Relaxed structures: MnS

A uniaxial stress strained MnS along [100]. Positive strain is tensile. The atoms and the rest of the lattice relaxed, so that the only stress is the imposed one.

MnS (Cmc21), -1.5% uniaxial strain along [100], spin-polarized, relaxed in PBEsol (GPAW):
{"group": "Cmc2_1", "cell": {"a": 3.762, "b": 6.45, "c": 6.359}, "sites": [["Mn", "4a", 0, 0.3318, 0.0047], ["S", "4a", 0, 0.335, 0.3703]]}

MnS (Cmc21), -0.75% uniaxial strain along [100], spin-polarized, relaxed in PBEsol (GPAW):
{"group": "Cmc2_1", "cell": {"a": 3.791, "b": 6.427, "c": 6.348}, "sites": [["Mn", "4a", 0, 0.3308, 0.4959], ["S", "4a", 0, 0.3338, 0.1291]]}

MnS (Cmc21), +0.75% uniaxial strain along [100], spin-polarized, relaxed in PBEsol (GPAW):
{"group": "Cmc2_1", "cell": {"a": 3.848, "b": 6.384, "c": 6.326}, "sites": [["Mn", "4a", 0, 0.3298, 0.4967], ["S", "4a", 0, 0.3313, 0.1283]]}

MnS (Cmc21), +1.5% uniaxial strain along [100], spin-polarized, relaxed in PBEsol (GPAW):
{"group": "Cmc2_1", "cell": {"a": 3.877, "b": 6.362, "c": 6.314}, "sites": [["Mn", "4a", 0, 0.3291, 0.4972], ["S", "4a", 0, 0.33, 0.1278]]}

MnS (Cmc21), +1.5% uniaxial strain along [100], other dimensions held, spin-polarized, relaxed in PBEsol (GPAW):
{"group": "Cmc2_1", "cell": {"a": 3.877, "b": 6.406, "c": 6.337}, "sites": [["Mn", "4a", 0, 0.3293, 0.4972], ["S", "4a", 0, 0.331, 0.1278]]}
